Cs2Ti2Te3Se (P1)

Cs2Ti2Te3Se was built from CsTiTe2 (C2/c) by replacing 25% of the Te by Se in an ordered pattern.

Our DFT code relaxed the cell in HSE06, with our DFT code's soft PAW datasets, plane waves to 420 eV, Gaussian smearing of 0.02 eV, and energies, forces and stresses corrected to twice the k-points along each axis by r2SCAN's change. A copy was also relaxed with r2SCAN (our DFT code).

Computing times, on virtual CPUs of a shared AMD EPYC server
Method | k-points | One run
HSE06 (our DFT code) | 2×2×3 | 1.9 min on 2 CPUs
r2SCAN (our DFT code) | 4×4×5 | 3.4 min on 2 CPUs
PBEsol+DMFT (w2dynamics) | 6×6×6 | not given
One run is the wall time to compute the 8-atom cell from scratch, at fixed geometry with those k-points, plus any analysis of its bands, orbitals and charges, which differs between methods. Semilocal runs correct the energies, forces and stresses of HSE06 (our DFT code) for a coarse k-mesh, and a single run's time leaves them out. DMFT's k-points and times are for primitive cells, which can have fewer atoms, and one run covers its bands and all the iterations of its loop.

Spin-orbit coupling is left out of the properties listed below, though the crystal holds Te. The HSE06 k-mesh is coarse, which can put its gap about 0.05 eV off. Bulk Cs2Ti2Te3Se was computed with parallel spins. At its relaxed geometry under PBEsol, one antiparallel start ends within 15 meV per magnetic atom, so the true order is left open.

The crystal is triclinic (P1). Its primitive cell in JSON:
{"lattice_angstrom": [[4.1502, -6.8487, -0.0356], [4.1837, 6.8677, 0.0942], [-2.449, 0.0506, 5.846]], "species": ["Ti", "Ti", "Se", "Te", "Te", "Te", "Cs", "Cs"], "fractional": [[0.5054, 0.5039, 0.7497], [0.5099, 0.4995, 0.2581], [0.7824, 0.588, 0.6024], [0.1949, 0.4103, 0.3947], [0.422, 0.198, 0.9049], [0.5927, 0.8048, 0.1014], [0.8582, 0.1485, 0.7425], [0.1345, 0.847, 0.2463]]}

At 0 K, PBEsol in our DFT code finds no imaginary vibration at the zone centre.

Method | Band gap (eV) | Formation energy (eV/atom) | Spin moment per atom (μB) | Volume per atom (Å³)
HSE06 | 1.89 | −1.183 | 0.25 | 41.89
r2SCAN | 0.89 | −1.210 | 0.25 | 41.34

PBEsol in our DFT code disagrees on the band gap, giving 0.25 eV. Local-orbital PBEsol in the program SIESTA disagrees on the band gap, giving 0.28 eV. Dynamical mean-field theory (PBEsol+DMFT in w2dynamics; U = 3.7 eV and J = 0.57 eV on Ti d; a static U of 3 eV on Se p and 2 eV on Te p) describes the paramagnet at 600 K. Such results depend on U and J, and some true Mott insulators stay metals. The paramagnet is a bad metal, in which d electrons of Ti scatter too strongly to form quasiparticles, so it has no mass enhancement. It has unscreened d moments of up to 0.9 μB.